Relaxed structures: HfSn2SSe5

A uniaxial stress strained HfSn2SSe5 along [1-100]. Positive strain is tensile. The atoms and the rest of the lattice relaxed, so that the only stress is the imposed one.

HfSn2SSe5 (P3m1), relaxed in HSE06+D3 (VASP):
{"group": "P3m1", "cell": {"a": 3.766, "c": 18.949}, "sites": [["Hf", "1a", 0, 0, 0.005], ["S", "1b", "1/3", "2/3", 0.0758], ["Se", "1b", "1/3", "2/3", 0.4142], ["Se", "1b", "1/3", "2/3", 0.7511], ["Se", "1c", "2/3", "1/3", 0.2478], ["Se", "1c", "2/3", "1/3", 0.5847], ["Se", "1c", "2/3", "1/3", 0.9224], ["Sn", "1a", 0, 0, 0.331], ["Sn", "1a", 0, 0, 0.668]]}

HfSn2SSe5 (P3m1), relaxed in rev-vdW-DF2 (VASP):
{"group": "P3m1", "cell": {"a": 3.794, "c": 18.376}, "sites": [["Hf", "1a", 0, 0, 0.0057], ["S", "1b", "1/3", "2/3", 0.0786], ["Se", "1b", "1/3", "2/3", 0.4191], ["Se", "1b", "1/3", "2/3", 0.7561], ["Se", "1c", "2/3", "1/3", 0.2427], ["Se", "1c", "2/3", "1/3", 0.5796], ["Se", "1c", "2/3", "1/3", 0.9196], ["Sn", "1a", 0, 0, 0.3308], ["Sn", "1a", 0, 0, 0.6679]]}

HfSn2SSe5 (P3m1), -1.5% uniaxial strain along [1-100], relaxed in HSE06+D3 (VASP):
{"group": "Cm", "cell": {"a": 6.425, "b": 3.779, "c": 19.013, "beta": 90.24}, "sites": [["Hf", "2a", 0.4999, 0.5, 0.9948], ["S", "2a", 0.3339, 0, 0.9238], ["Se", "2a", 0.1667, 0.5, 0.0777], ["Se", "2a", 0.1668, 0.5, 0.7526], ["Se", "2a", 0.1669, 0.5, 0.4153], ["Se", "2a", 0.3329, 0, 0.5859], ["Se", "2a", 0.333, 0, 0.2486], ["Sn", "2a", 0.4998, 0.5, 0.6693], ["Sn", "2a", 0.5, 0.5, 0.3319]]}

HfSn2SSe5 (P3m1), -1.5% uniaxial strain along [1-100], relaxed in rev-vdW-DF2 (VASP):
{"group": "Cm", "cell": {"a": 6.473, "b": 3.807, "c": 18.466, "beta": 90.29}, "sites": [["Hf", "2a", 0.4997, 0.5, 0.9943], ["S", "2a", 0.3337, 0, 0.9211], ["Se", "2a", 0.1667, 0.5, 0.0805], ["Se", "2a", 0.1667, 0.5, 0.4202], ["Se", "2a", 0.1668, 0.5, 0.7576], ["Se", "2a", 0.3332, 0, 0.5813], ["Se", "2a", 0.3332, 0, 0.2438], ["Sn", "2a", 0.5, 0.5, 0.6695], ["Sn", "2a", 0.5, 0.5, 0.3319]]}

HfSn2SSe5 (P3m1), -1.5% uniaxial strain along [1-100], relaxed in r2SCAN+D3(BJ) (VASP):
{"group": "Cm", "cell": {"a": 6.441, "b": 3.789, "c": 18.626, "beta": 90.28}, "sites": [["Hf", "2a", 0.4998, 0.5, 0.9942], ["S", "2a", 0.3337, 0, 0.9219], ["Se", "2a", 0.1668, 0.5, 0.0786], ["Se", "2a", 0.1669, 0.5, 0.4173], ["Se", "2a", 0.167, 0.5, 0.756], ["Se", "2a", 0.3329, 0, 0.2458], ["Se", "2a", 0.333, 0, 0.5845], ["Sn", "2a", 0.4999, 0.5, 0.3315], ["Sn", "2a", 0.5, 0.5, 0.6703]]}

HfSn2SSe5 (P3m1), -0.75% uniaxial strain along [1-100], relaxed in HSE06+D3 (VASP):
{"group": "Cm", "cell": {"a": 6.473, "b": 3.772, "c": 18.99, "beta": 90.11}, "sites": [["Hf", "2a", 0.0001, 0, 0.995], ["S", "2a", 0.3337, 0, 0.9241], ["Se", "2a", 0.1664, 0.5, 0.7523], ["Se", "2a", 0.1667, 0.5, 0.0776], ["Se", "2a", 0.167, 0.5, 0.4153], ["Se", "2a", 0.3328, 0, 0.5858], ["Se", "2a", 0.3334, 0, 0.2488], ["Sn", "2a", 0.0002, 0, 0.332], ["Sn", "2a", 0.4996, 0.5, 0.6691]]}

HfSn2SSe5 (P3m1), -0.75% uniaxial strain along [1-100], relaxed in rev-vdW-DF2 (VASP):
{"group": "Cm", "cell": {"a": 6.522, "b": 3.801, "c": 18.417, "beta": 90.14}, "sites": [["Hf", "2a", 0.4999, 0.5, 0.9943], ["S", "2a", 0.3335, 0, 0.9212], ["Se", "2a", 0.1667, 0.5, 0.4203], ["Se", "2a", 0.1667, 0.5, 0.0805], ["Se", "2a", 0.1668, 0.5, 0.7575], ["Se", "2a", 0.3332, 0, 0.2438], ["Se", "2a", 0.3332, 0, 0.5811], ["Sn", "2a", 0.5, 0.5, 0.332], ["Sn", "2a", 0.5, 0.5, 0.6694]]}

HfSn2SSe5 (P3m1), -0.75% uniaxial strain along [1-100], relaxed in r2SCAN+D3(BJ) (VASP):
{"group": "Cm", "cell": {"a": 6.49, "b": 3.782, "c": 18.594, "beta": 90.14}, "sites": [["Hf", "2a", 0.4999, 0.5, 0.9942], ["S", "2a", 0.3335, 0, 0.922], ["Se", "2a", 0.1668, 0.5, 0.0786], ["Se", "2a", 0.1668, 0.5, 0.7559], ["Se", "2a", 0.1669, 0.5, 0.4173], ["Se", "2a", 0.3331, 0, 0.5845], ["Se", "2a", 0.3331, 0, 0.2459], ["Sn", "2a", 0, 0, 0.3316], ["Sn", "2a", 0.4999, 0.5, 0.6702]]}

HfSn2SSe5 (P3m1), +0.75% uniaxial strain along [1-100], relaxed in HSE06+D3 (VASP):
{"group": "Cm", "cell": {"a": 6.571, "b": 3.76, "c": 18.908, "beta": 90.06}, "sites": [["Hf", "2a", 0, 0, 0.9949], ["S", "2a", 0.1672, 0.5, 0.9243], ["Se", "2a", 0.1663, 0.5, 0.5857], ["Se", "2a", 0.1668, 0.5, 0.249], ["Se", "2a", 0.333, 0, 0.7521], ["Se", "2a", 0.3333, 0, 0.0775], ["Se", "2a", 0.3336, 0, 0.4154], ["Sn", "2a", 0.0002, 0, 0.3321], ["Sn", "2a", 0.4996, 0.5, 0.6689]]}

HfSn2SSe5 (P3m1), +0.75% uniaxial strain along [1-100], relaxed in rev-vdW-DF2 (VASP):
{"group": "Cm", "cell": {"a": 6.621, "b": 3.788, "c": 18.334, "beta": 90.12}, "sites": [["Hf", "2a", 0.4999, 0.5, 0.9943], ["S", "2a", 0.1669, 0.5, 0.9215], ["Se", "2a", 0.1666, 0.5, 0.2441], ["Se", "2a", 0.1666, 0.5, 0.5807], ["Se", "2a", 0.3334, 0, 0.0804], ["Se", "2a", 0.3334, 0, 0.4206], ["Se", "2a", 0.3334, 0, 0.7571], ["Sn", "2a", 0, 0, 0.669], ["Sn", "2a", 0.5, 0.5, 0.3323]]}

HfSn2SSe5 (P3m1), +0.75% uniaxial strain along [1-100], relaxed in r2SCAN+D3(BJ) (VASP):
{"group": "Cm", "cell": {"a": 6.588, "b": 3.769, "c": 18.522, "beta": 90.12}, "sites": [["Hf", "2a", 0.4999, 0.5, 0.9942], ["S", "2a", 0.1668, 0.5, 0.9223], ["Se", "2a", 0.1665, 0.5, 0.246], ["Se", "2a", 0.1665, 0.5, 0.5844], ["Se", "2a", 0.3333, 0, 0.0784], ["Se", "2a", 0.3335, 0, 0.4174], ["Se", "2a", 0.3335, 0, 0.7557], ["Sn", "2a", 0, 0, 0.3317], ["Sn", "2a", 0.5, 0.5, 0.67]]}

HfSn2SSe5 (P3m1), +1.5% uniaxial strain along [1-100], relaxed in HSE06+D3 (VASP):
{"group": "Cm", "cell": {"a": 6.62, "b": 3.754, "c": 18.876, "beta": 90.11}, "sites": [["Hf", "2a", 0.4998, 0.5, 0.9949], ["S", "2a", 0.1674, 0.5, 0.9245], ["Se", "2a", 0.1665, 0.5, 0.5857], ["Se", "2a", 0.1666, 0.5, 0.249], ["Se", "2a", 0.3329, 0, 0.0774], ["Se", "2a", 0.3333, 0, 0.752], ["Se", "2a", 0.3335, 0, 0.4154], ["Sn", "2a", 0.0001, 0, 0.3322], ["Sn", "2a", 0.4999, 0.5, 0.6689]]}

HfSn2SSe5 (P3m1), +1.5% uniaxial strain along [1-100], relaxed in rev-vdW-DF2 (VASP):
{"group": "Cm", "cell": {"a": 6.67, "b": 3.783, "c": 18.286, "beta": 90.23}, "sites": [["Hf", "2a", 0.4997, 0.5, 0.9943], ["S", "2a", 0.1671, 0.5, 0.9217], ["Se", "2a", 0.1664, 0.5, 0.2442], ["Se", "2a", 0.1666, 0.5, 0.5805], ["Se", "2a", 0.3333, 0, 0.4208], ["Se", "2a", 0.3334, 0, 0.0803], ["Se", "2a", 0.3336, 0, 0.757], ["Sn", "2a", 0.0001, 0, 0.6688], ["Sn", "2a", 0.4998, 0.5, 0.3324]]}

HfSn2SSe5 (P3m1), +1.5% uniaxial strain along [1-100], relaxed in r2SCAN+D3(BJ) (VASP):
{"group": "Cm", "cell": {"a": 6.637, "b": 3.764, "c": 18.483, "beta": 90.17}, "sites": [["Hf", "2a", 0.4998, 0.5, 0.9942], ["S", "2a", 0.1672, 0.5, 0.9225], ["Se", "2a", 0.1664, 0.5, 0.2461], ["Se", "2a", 0.1666, 0.5, 0.5843], ["Se", "2a", 0.3331, 0, 0.0783], ["Se", "2a", 0.3333, 0, 0.4174], ["Se", "2a", 0.3336, 0, 0.7556], ["Sn", "2a", 0.0001, 0, 0.67], ["Sn", "2a", 0.4999, 0.5, 0.3317]]}

HfSn2SSe5 (P3m1), +1.5% uniaxial strain along [1-100], relaxed in r2SCAN+rVV10 (VASP):
{"group": "Cm", "cell": {"a": 6.645, "b": 3.767, "c": 18.523, "beta": 90.19}, "sites": [["Hf", "2a", 0.4997, 0.5, 0.9942], ["S", "2a", 0.1671, 0.5, 0.9226], ["Se", "2a", 0.1655, 0.5, 0.246], ["Se", "2a", 0.1673, 0.5, 0.5844], ["Se", "2a", 0.3327, 0, 0.4173], ["Se", "2a", 0.3331, 0, 0.0783], ["Se", "2a", 0.3346, 0, 0.7556], ["Sn", "2a", 0.001, 0, 0.67], ["Sn", "2a", 0.499, 0.5, 0.3316]]}

HfSn2SSe5 (P3m1), +1.5% uniaxial strain along [1-100], other dimensions held, relaxed in HSE06+D3 (VASP):
{"group": "Cm", "cell": {"a": 6.62, "b": 3.766, "c": 18.95, "beta": 90.0}, "sites": [["Hf", "2a", 0.0008, 0, 0.995], ["S", "2a", 0.1684, 0.5, 0.925], ["Se", "2a", 0.166, 0.5, 0.586], ["Se", "2a", 0.167, 0.5, 0.2494], ["Se", "2a", 0.3322, 0, 0.7516], ["Se", "2a", 0.3331, 0, 0.4149], ["Se", "2a", 0.3335, 0, 0.0771], ["Sn", "2a", 0, 0, 0.3321], ["Sn", "2a", 0.4991, 0.5, 0.6688]]}

HfSn2SSe5 (P3m1), +1.5% uniaxial strain along [1-100], other dimensions held, relaxed in rev-vdW-DF2 (VASP):
{"group": "Cm", "cell": {"a": 6.67, "b": 3.794, "c": 18.376, "beta": 90.0}, "sites": [["Hf", "2a", 0.4999, 0.5, 0.9943], ["S", "2a", 0.1677, 0.5, 0.9222], ["Se", "2a", 0.167, 0.5, 0.5809], ["Se", "2a", 0.1672, 0.5, 0.2447], ["Se", "2a", 0.3327, 0, 0.0799], ["Se", "2a", 0.3327, 0, 0.7565], ["Se", "2a", 0.3329, 0, 0.4203], ["Sn", "2a", 0.0001, 0, 0.3324], ["Sn", "2a", 0.4998, 0.5, 0.6688]]}

HfSn2SSe5 (P3m1), +1.5% uniaxial strain along [1-100], other dimensions held, relaxed in r2SCAN+D3(BJ) (VASP):
{"group": "Cm", "cell": {"a": 6.637, "b": 3.775, "c": 18.558, "beta": 90.0}, "sites": [["Hf", "2a", 0.0001, 0, 0.9942], ["S", "2a", 0.1676, 0.5, 0.9229], ["Se", "2a", 0.1668, 0.5, 0.5846], ["Se", "2a", 0.1671, 0.5, 0.2465], ["Se", "2a", 0.3326, 0, 0.0779], ["Se", "2a", 0.3328, 0, 0.7551], ["Se", "2a", 0.3331, 0, 0.417], ["Sn", "2a", 0.0001, 0, 0.3317], ["Sn", "2a", 0.4998, 0.5, 0.6699]]}
